Computed properties of CaZnNI (R3m)

This crystal was derived from MgZnNCl (R3m; itself made from MgO by substitution) by replacing Cl by I, then replacing Mg by Ca.

PBE: plane-wave DFT, gave the structure
SevenNet-0: machine-learned potential, relaxed for itself

Computing times, on virtual CPUs of a shared Intel Xeon (Granite Rapids) server
Method | k-points | One run
PBE | 13×13×13 | 93 s on 1 CPU
SevenNet-0 | n/a | under 1 s on 1 CPU
One run is the wall time to compute the 4-atom cell from scratch, at fixed geometry with those k-points, plus any analysis of its bands, orbitals and charges, which differs between methods.

A machine-learned potential finds that this structure, once disturbed, distorts and gains at least 39 meV per atom. Spin-orbit coupling is left out of the properties listed below, though the crystal holds I. The formation energy's elemental references include the I2 molecule.

data_CaZnNI
_symmetry_space_group_name_H-M 'R3m'
_symmetry_Int_Tables_number 160
_cell_length_a 3.657
_cell_length_b 3.657
_cell_length_c 20.566
_cell_angle_alpha 90
_cell_angle_beta 90
_cell_angle_gamma 120
loop_
_atom_site_label
_atom_site_fract_x
_atom_site_fract_y
_atom_site_fract_z
N1 0 0 0.7589
Ca1 0 0 0.0296
I1 0 0 0.2495
Zn1 0 0 0.4621

Ca has 3 I at 3.15 and 3 N at 2.47 Å; Zn has 3 N at 2.24 Å.

Property | PBE | SevenNet-0
Band gap (eV) | 0.17 | n/a
Formation energy (eV/atom) | −0.556 | −0.588
Volume per atom (Å³) | 19.84 | 21.13

The PBE gap is so narrow that the bands may be crossed or inverted.

At 0 K, SevenNet-0 finds it unstable against strain.